Relaxed structures: MgCu2

In MgCu2, every Mg atom was replaced by Pt or Au. Each began in the structure of MgCu2, and the atoms and the lattice relaxed within its symmetry.

MgCu2 (Fd-3m), relaxed in PBEsol (VASP):
{"group": "Fd-3m", "origin": 2, "cell": {"a": 6.942}, "sites": [["Cu", "16d", 0, 0, 0.5], ["Mg", "8a", 0.125, 0.125, 0.125]]}

PtCu2 (Fd-3m), relaxed in PBEsol (VASP):
{"group": "Fd-3m", "origin": 2, "cell": {"a": 6.685}, "sites": [["Cu", "16d", 0, 0, 0.5], ["Pt", "8a", 0.125, 0.125, 0.125]]}

PtCu2 (Fd-3m), relaxed in PBE (ABINIT):
{"group": "Fd-3m", "origin": 2, "cell": {"a": 6.793}, "sites": [["Cu", "16d", 0, 0, 0.5], ["Pt", "8a", 0.125, 0.125, 0.125]]}

AuCu2 (Fd-3m), relaxed in PBEsol (VASP):
{"group": "Fd-3m", "origin": 2, "cell": {"a": 6.822}, "sites": [["Au", "8a", 0.125, 0.125, 0.125], ["Cu", "16d", 0, 0, 0.5]]}

AuCu2 (Fd-3m), relaxed in PBE (ABINIT):
{"group": "Fd-3m", "origin": 2, "cell": {"a": 6.949}, "sites": [["Au", "8a", 0.125, 0.125, 0.125], ["Cu", "16d", 0, 0, 0.5]]}

PtCu2 (Fd-3m), held on the lattice of MgCu2, relaxed in PBEsol (VASP):
{"group": "Fd-3m", "origin": 2, "cell": {"a": 6.942}, "sites": [["Cu", "16d", 0, 0, 0.5], ["Pt", "8a", 0.125, 0.125, 0.125]]}

PtCu2 (Fd-3m), held on the lattice of MgCu2, relaxed in PBE (ABINIT):
{"group": "Fd-3m", "origin": 2, "cell": {"a": 7.044}, "sites": [["Cu", "16d", 0, 0, 0.5], ["Pt", "8a", 0.125, 0.125, 0.125]]}
